Computed properties of HgZnF4 (I41/amd)

HgZnF4 was modelled from CdZnF4 (I41/amd; itself made from CdF2 by substitution) by replacing Cd by Hg.

Method
Structure relaxed by PBE in the program VASP. Also run on that structure: the hybrid HSE06@PBE (GPAW). Relaxed separately: the machine-learned potential SevenNet-0.

Computing times, on virtual CPUs of a shared server
Method | k-points | One run
PBE (VASP) | 7×7×7 | not given
HSE06@PBE (GPAW) | 4×4×4 | 6.1 min on 8 CPUs
SevenNet-0 | n/a | under 1 s on 1 CPU
One run is the wall time to compute the 12-atom cell from scratch, at fixed geometry with those k-points, plus any analysis of its bands, orbitals and charges, which differs between methods.

A machine-learned potential finds that this structure, once disturbed, distorts and gains at least 87 meV per atom. Spin-orbit coupling is left out of the properties listed below, though the crystal holds Hg.

Structure
{"space_group": "I41/amd (No. 141, origin choice 1)", "abc_angstrom": [5.416, 5.416, 10.601], "angles": [90, 90, 90], "sites": [["F", "16f", 0.2747, 0.25, 0.125], ["Zn", "4b", 0, 0, 0.5], ["Hg", "4a", 0, 0, 0]]}

Zn has 8 F at 2.25 Å; Hg has 8 F at 2.41 Å.

Stability
At 0 K, SevenNet-0 finds it unstable, with imaginary vibration at the zone centre (down to 174i cm⁻¹).

Properties
Property | Method and value
Band gap (eV) | PBE gives 1.56, HSE06@PBE gives 3.59
Formation energy (eV/atom) | PBE gives −1.738, SevenNet-0 gives −1.728
Volume per atom (Å³) | PBE gives 12.95, SevenNet-0 gives 12.67
Harmonic-mean electron mass (m_e) | PBE gives 0.322

In PBE the gap is direct; the valence edge is mainly F p and Hg d; the conduction edge is mainly Hg s and Zn s. In GPAW, PBE gives a band gap of 1.70 eV.